Computed properties of TiNbNi2Si4 (P2/m)

TiNbNi2Si4 was modelled from TiWNi2Si4 (Pm; itself made from TiSi by substitution) by replacing W by Nb.

The DFT code relaxed the cell in PBE, with the DFT code's soft PAW datasets, plane waves to 420 eV, Gaussian smearing of 0.1 eV. A copy was also relaxed with the machine-learned potential MACE-MPA-0.

Computing times, on virtual CPUs of a shared Intel Xeon (Granite Rapids) server
Method | k-points | One run
PBE | 9×12×6 | 2.6 min on 2 CPUs
r2SCAN | 9×12×6 | 3.1 min on 1 CPU
MACE-MPA-0 | n/a | under 1 s on 1 CPU
One run is the wall time to compute the 8-atom cell from scratch, at fixed geometry with those k-points, plus any analysis of its bands, orbitals and charges, which differs between methods.

A machine-learned potential finds that this structure, once disturbed, distorts and gains at least 43 meV per atom. The density of states is a broadened average over interpolated bands, and can be 20% or more from the value at the Fermi level itself. The properties listed below are for a state with no moment on Ni.

{"space_group": "P2/m (No. 10)", "abc_angstrom": [4.476, 3.488, 7.04], "angles": [90, 90.32, 90], "sites": [["Si", "2n", 0.6437, 0.5, 0.2537], ["Si", "2m", 0.0578, 0, 0.2494], ["Ti", "1g", 0.5, 0, 0.5], ["Ni", "1b", 0, 0.5, 0], ["Ni", "1f", 0, 0.5, 0.5], ["Nb", "1d", 0.5, 0, 0]]}

Property | Method and value
Formation energy (eV/atom) | PBE gives −0.454, MACE-MPA-0 gives −0.474
Volume per atom (Å³) | PBE gives 13.74, MACE-MPA-0 gives 13.58
Bulk modulus (GPa) | MACE-MPA-0 gives 167
Density of states at E_F (states/eV per atom) | PBE gives 0.55

It has no band gap in PBE, and the states at the Fermi level are mainly Ti d, Ni d and Nb d.

At 0 K, MACE-MPA-0 finds no imaginary vibration in a supercell of 64 atoms.